Relaxed structures: Al3B2As5

In Al3B2As5, a fraction x of the Al atoms was replaced by In. Every composition used one cell of 10 atoms with 3 of these sites, and the atoms and the lattice relaxed.

Al3B2As5 (Imm2), relaxed in r2SCAN (our DFT code):
{"group": "Imm2", "cell": {"a": 3.726, "b": 18.708, "c": 5.437}, "sites": [["Al", "2a", 0, 0, 0.9998], ["Al", "4d", 0, 0.1995, 0.0011], ["As", "2b", 0, 0.5, 0.2143], ["As", "4d", 0, 0.0998, 0.2907], ["As", "4d", 0, 0.3136, 0.2228], ["B", "4d", 0, 0.4057, 0.0033]]}

Al3B2As5 (Imm2), relaxed in r2SCAN+rVV10 (our DFT code):
{"group": "Imm2", "cell": {"a": 3.715, "b": 18.667, "c": 5.428}, "sites": [["Al", "2b", 0, 0.5, 0.0002], ["Al", "4d", 0, 0.3004, 0.9985], ["As", "2a", 0, 0, 0.786], ["As", "4d", 0, 0.1863, 0.7772], ["As", "4d", 0, 0.4002, 0.7092], ["B", "4d", 0, 0.0942, 0.997]]}

Al3B2As5 (Imm2), relaxed in r2SCANh (our DFT code):
{"group": "Imm2", "cell": {"a": 3.716, "b": 18.673, "c": 5.429}, "sites": [["Al", "2b", 0, 0.5, 0.9999], ["Al", "4d", 0, 0.3005, 0.0013], ["As", "2a", 0, 0, 0.2141], ["As", "4d", 0, 0.1864, 0.2227], ["As", "4d", 0, 0.4002, 0.2909], ["B", "4d", 0, 0.0943, 0.0032]]}

Al3B2As5 (Imm2), relaxed in LDA (CP2K):
{"group": "Imm2", "cell": {"a": 3.683, "b": 18.514, "c": 5.382}, "sites": [["Al", "2b", 0, 0.5, 0.0004], ["Al", "4d", 0, 0.3004, 0.9983], ["As", "2a", 0, 0, 0.7869], ["As", "4d", 0, 0.1859, 0.7778], ["As", "4d", 0, 0.4002, 0.7078], ["B", "4d", 0, 0.0941, 0.9975]]}

Al2InB2As5 (Cm), relaxed in PBEsol (our DFT code):
{"group": "Cm", "cell": {"a": 19.716, "b": 3.747, "c": 5.515, "beta": 106.23}, "sites": [["Al", "2a", 0.3029, 0.5, 0.8064], ["Al", "2a", 0.4963, 0.5, 0.9955], ["As", "2a", 0.0002, 0.5, 0.716], ["As", "2a", 0.0929, 0, 0.3881], ["As", "2a", 0.1861, 0.5, 0.8763], ["As", "2a", 0.3213, 0, 0.5564], ["As", "2a", 0.3995, 0.5, 0.199], ["B", "2a", 0.0915, 0.5, 0.5921], ["B", "2a", 0.4082, 0, 0.4135], ["In", "2a", 0.201, 0, 0.2066]]}

Al2InB2As5 (Cm), relaxed in MS0 (VASP):
{"group": "Cm", "cell": {"a": 19.799, "b": 3.771, "c": 5.524, "beta": 106.2}, "sites": [["Al", "2a", 0.303, 0.5, 0.8015], ["Al", "2a", 0.497, 0.5, 0.9973], ["As", "2a", 0.0002, 0.5, 0.2822], ["As", "2a", 0.0931, 0, 0.7978], ["As", "2a", 0.1865, 0.5, 0.4951], ["As", "2a", 0.3205, 0, 0.086], ["As", "2a", 0.3997, 0.5, 0.6024], ["B", "2a", 0.0916, 0.5, 0.5894], ["B", "2a", 0.4079, 0, 0.4019], ["In", "2a", 0.2005, 0, 0.1962]]}

Al2InB2As5 (Cm), relaxed in r2SCAN+rVV10 (our DFT code):
{"group": "Cm", "cell": {"a": 19.736, "b": 3.757, "c": 5.512, "beta": 106.2}, "sites": [["Al", "2a", 0.3031, 0.5, 0.8055], ["Al", "2a", 0.4967, 0.5, 0.9963], ["As", "2a", 0.0002, 0.5, 0.7182], ["As", "2a", 0.0928, 0, 0.3868], ["As", "2a", 0.1868, 0.5, 0.8776], ["As", "2a", 0.3205, 0, 0.556], ["As", "2a", 0.3996, 0.5, 0.1967], ["B", "2a", 0.0917, 0.5, 0.5934], ["B", "2a", 0.4079, 0, 0.414], ["In", "2a", 0.2007, 0, 0.2056]]}

Al2InB2As5 (Cm), relaxed in r2SCANh (our DFT code):
{"group": "Cm", "cell": {"a": 19.745, "b": 3.759, "c": 5.515, "beta": 106.2}, "sites": [["Al", "2a", 0.3032, 0.5, 0.8052], ["Al", "2a", 0.4968, 0.5, 0.9966], ["As", "2a", 0.0002, 0.5, 0.7182], ["As", "2a", 0.0929, 0, 0.387], ["As", "2a", 0.1869, 0.5, 0.8781], ["As", "2a", 0.3202, 0, 0.5554], ["As", "2a", 0.3997, 0.5, 0.1967], ["B", "2a", 0.0918, 0.5, 0.5937], ["B", "2a", 0.4078, 0, 0.4141], ["In", "2a", 0.2005, 0, 0.205]]}

Al2InB2As5 (Cm), relaxed in HSE06 (our DFT code):
{"group": "Cm", "cell": {"a": 19.76, "b": 3.757, "c": 5.523, "beta": 106.23}, "sites": [["Al", "2a", 0.3031, 0.5, 0.8006], ["Al", "2a", 0.4966, 0.5, 0.9969], ["As", "2a", 0.0002, 0.5, 0.2833], ["As", "2a", 0.093, 0, 0.7981], ["As", "2a", 0.1866, 0.5, 0.4957], ["As", "2a", 0.3207, 0, 0.0858], ["As", "2a", 0.3996, 0.5, 0.6013], ["B", "2a", 0.0917, 0.5, 0.5904], ["B", "2a", 0.4079, 0, 0.402], ["In", "2a", 0.2007, 0, 0.1959]]}

Al2InB2As5 (Cm), relaxed in LDA (CP2K):
{"group": "Cm", "cell": {"a": 19.575, "b": 3.726, "c": 5.466, "beta": 106.2}, "sites": [["Al", "2a", 0.3031, 0.5, 0.8007], ["Al", "2a", 0.4965, 0.5, 0.9971], ["As", "2a", 0.0002, 0.5, 0.2831], ["As", "2a", 0.0927, 0, 0.7972], ["As", "2a", 0.1865, 0.5, 0.4965], ["As", "2a", 0.321, 0, 0.0857], ["As", "2a", 0.3996, 0.5, 0.6011], ["B", "2a", 0.0915, 0.5, 0.5903], ["B", "2a", 0.4081, 0, 0.4029], ["In", "2a", 0.2008, 0, 0.1954]]}

AlIn2B2As5 (Cm), relaxed in PBEsol (our DFT code):
{"group": "Cm", "cell": {"a": 19.831, "b": 3.787, "c": 5.657, "beta": 106.57}, "sites": [["Al", "2a", 0.1982, 0, 0.2003], ["As", "2a", 0.1067, 0, 0.4155], ["As", "2a", 0.1789, 0.5, 0.9195], ["As", "2a", 0.3135, 0, 0.5099], ["As", "2a", 0.401, 0.5, 0.2041], ["As", "2a", 0.4998, 0, 0.6903], ["B", "2a", 0.0945, 0.5, 0.5997], ["B", "2a", 0.4061, 0, 0.4062], ["In", "2a", 0.0041, 0, 0.0044], ["In", "2a", 0.2971, 0.5, 0.8002]]}

AlIn2B2As5 (Cm), relaxed in HSE06 (our DFT code):
{"group": "Cm", "cell": {"a": 19.881, "b": 3.799, "c": 5.67, "beta": 106.55}, "sites": [["Al", "2a", 0.198, 0, 0.196], ["As", "2a", 0.1065, 0, 0.799], ["As", "2a", 0.1795, 0.5, 0.4384], ["As", "2a", 0.3132, 0, 0.1163], ["As", "2a", 0.401, 0.5, 0.5986], ["As", "2a", 0.4999, 0, 0.3086], ["B", "2a", 0.0948, 0.5, 0.5889], ["B", "2a", 0.4059, 0, 0.4055], ["In", "2a", 0.0038, 0, 0.0039], ["In", "2a", 0.2974, 0.5, 0.795]]}

In3B2As5 (Imm2), relaxed in r2SCAN+rVV10 (our DFT code):
{"group": "Imm2", "cell": {"a": 3.85, "b": 19.334, "c": 5.757}, "sites": [["As", "2b", 0, 0.5, 0.804], ["As", "4d", 0, 0.0994, 0.6914], ["As", "4d", 0, 0.3197, 0.7893], ["B", "4d", 0, 0.4081, 0.9955], ["In", "2a", 0, 0, 0.0006], ["In", "4d", 0, 0.1994, 0.9965]]}

In3B2As5 (Imm2), relaxed in r2SCANh (our DFT code):
{"group": "Imm2", "cell": {"a": 3.855, "b": 19.352, "c": 5.759}, "sites": [["As", "2b", 0, 0.5, 0.1965], ["As", "4d", 0, 0.0994, 0.3084], ["As", "4d", 0, 0.3195, 0.2106], ["B", "4d", 0, 0.4079, 0.0049], ["In", "2a", 0, 0, 0.9996], ["In", "4d", 0, 0.1992, 0.003]]}

In3B2As5 (Imm2), relaxed in LDA (CP2K):
{"group": "Imm2", "cell": {"a": 3.82, "b": 19.183, "c": 5.708}, "sites": [["As", "2a", 0, 0, 0.8043], ["As", "4d", 0, 0.1801, 0.7905], ["As", "4d", 0, 0.4006, 0.6894], ["B", "4d", 0, 0.0918, 0.9961], ["In", "2b", 0, 0.5, 0.0001], ["In", "4d", 0, 0.3008, 0.9968]]}
